Relaxed structures: MgIr2Si

In MgIr2Si, every Si atom was replaced by Al or Ge. Each began in the structure of MgIr2Si, and the atoms and the lattice relaxed within its symmetry.

MgIr2Si (Fm-3m), relaxed in vdW-DF-cx (SIESTA):
{"group": "Fm-3m", "cell": {"a": 6.003}, "sites": [["Ir", "8c", 0.25, 0.25, 0.25], ["Mg", "4b", 0, 0, 0.5], ["Si", "4a", 0, 0, 0]]}

MgIr2Al (Fm-3m), relaxed in r2SCAN (VASP):
{"group": "Fm-3m", "cell": {"a": 6.059}, "sites": [["Al", "4a", 0, 0, 0], ["Ir", "8c", 0.25, 0.25, 0.25], ["Mg", "4b", 0, 0, 0.5]]}

MgIr2Ge (Fm-3m), relaxed in r2SCAN (VASP):
{"group": "Fm-3m", "cell": {"a": 6.089}, "sites": [["Ge", "4a", 0, 0, 0], ["Ir", "8c", 0.25, 0.25, 0.25], ["Mg", "4b", 0, 0, 0.5]]}

MgIr2Ge (Fm-3m), relaxed in PBEsol (VASP):
{"group": "Fm-3m", "cell": {"a": 6.081}, "sites": [["Ge", "4a", 0, 0, 0], ["Ir", "8c", 0.25, 0.25, 0.25], ["Mg", "4b", 0, 0, 0.5]]}

MgIr2Ge (Fm-3m), relaxed in vdW-DF-cx (SIESTA):
{"group": "Fm-3m", "cell": {"a": 6.124}, "sites": [["Ge", "4a", 0, 0, 0], ["Ir", "8c", 0.25, 0.25, 0.25], ["Mg", "4b", 0, 0, 0.5]]}

MgIr2Al (Fm-3m), held on the lattice of MgIr2Si, relaxed in r2SCAN (VASP):
{"group": "Fm-3m", "cell": {"a": 5.981}, "sites": [["Al", "4a", 0, 0, 0], ["Ir", "8c", 0.25, 0.25, 0.25], ["Mg", "4b", 0, 0, 0.5]]}

MgIr2Al (Fm-3m), held on the lattice of MgIr2Si, relaxed in PBEsol (VASP):
{"group": "Fm-3m", "cell": {"a": 5.974}, "sites": [["Al", "4a", 0, 0, 0], ["Ir", "8c", 0.25, 0.25, 0.25], ["Mg", "4b", 0, 0, 0.5]]}
